Li4VO4 (I-4)

Li4VO4 was modelled from Ag4VO4 (I-4) by replacing Ag by Li.

How was it computed?
PBEsol: plane-wave DFT (VASP), gave the structure
PET-OMat-S: machine-learned potential, relaxed for itself

Computing times, on virtual CPUs of a shared server
Method | k-points | One run
PBEsol (VASP) | 8×8×8 | 3.8 min on 2 CPUs
PET-OMat-S | n/a | 1.2 s on 1 CPU
One run is the wall time to compute the 9-atom cell from scratch, at fixed geometry with those k-points, plus any analysis of its bands, orbitals and charges, which differs between methods.

The cell's proportions changed by 27% as it relaxed. The density of states is a broadened average over interpolated bands, and can be 20% or more from the value at the Fermi level itself. Bulk Li4VO4 was computed with parallel spins. At its relaxed geometry under PBEsol, one antiparallel start ends within 15 meV per magnetic atom, so the true order is left open.

Where are the atoms?
The crystal is tetragonal (I-4). Its primitive cell in fractional coordinates:
a, b, c = 5.397, 5.397, 5.397 Å; α, β, γ = 101.04°, 101.04°, 128.09°
O 0.4086 0.334 0.2823
O 0.0517 0.1263 0.7177
O 0.8737 0.5914 0.9254
O 0.666 0.9483 0.0746
V 0 0 0
Li 0.6761 0.8112 0.377
Li 0.4342 0.2992 0.623
Li 0.7008 0.3239 0.135
Li 0.1888 0.5658 0.865

What does the calculation predict?
Property | PBEsol | PET-OMat-S
Formation energy (eV/atom) | −2.120 | n/a
Spin moment per atom (μB) | 0.11 | n/a
Volume per atom (Å³) | 12.36 | 12.83
Bulk modulus (GPa) | n/a | 56
Density of states at E_F (states/eV per atom) | 0.48 | n/a

It has no band gap in PBEsol, and the states at the Fermi level are mainly V d.

What is known of its stability?
At 0 K, PET-OMat-S finds no imaginary vibration in a supercell of 72 atoms.